Ca3Pd2Ag7 (R-3m)

The starting structure is a calculated one from the Alexandria database (agm005617147).

r2SCAN: meta-GGA DFT, gave the structure
PBEsol: plane-wave DFT, relaxed for itself
PET-OMat-S: machine-learned potential, relaxed for itself

Computing times, on virtual CPUs of a shared Intel Xeon server
Method | k-points | One run
r2SCAN | 7×7×7 | 2.6 min on 2 CPUs
PBEsol | 7×7×7 | 1.7 min on 2 CPUs
r2SCAN (second run) | 7×7×7 | 2.2 min on 1 CPU
PET-OMat-S | n/a | under 1 s on 1 CPU
One run is the wall time to compute the 12-atom cell from scratch, at fixed geometry with those k-points, plus any analysis of its bands, orbitals and charges, which differs between methods.

The density of states is a broadened average over interpolated bands, and can be 20% or more from the value at the Fermi level itself.

data_Ca3Pd2Ag7
_symmetry_space_group_name_H-M 'R-3m'
_symmetry_Int_Tables_number 166
_cell_length_a 5.548
_cell_length_b 5.548
_cell_length_c 27.702
_cell_angle_alpha 90
_cell_angle_beta 90
_cell_angle_gamma 120
loop_
_atom_site_label
_atom_site_fract_x
_atom_site_fract_y
_atom_site_fract_z
Ca1 0 0 0
Ca2 0 0 0.14
Pd1 0 0 0.3331
Ag1 0 0 0.5
Ag2 0.5011 0.0021 0.0822

At 0 K, PBEsol finds no imaginary vibration at the zone centre.

Method | Formation energy (eV/atom) | Bulk modulus (GPa) | Density of states within 0.4 eV of E_F (states/eV per atom) | Shear modulus (GPa)
r2SCAN | −0.292 | n/a | 0.40 | n/a
PBEsol | −0.293 | 83 | 0.42 | 31
PET-OMat-S | −0.305 | 66 | n/a | 22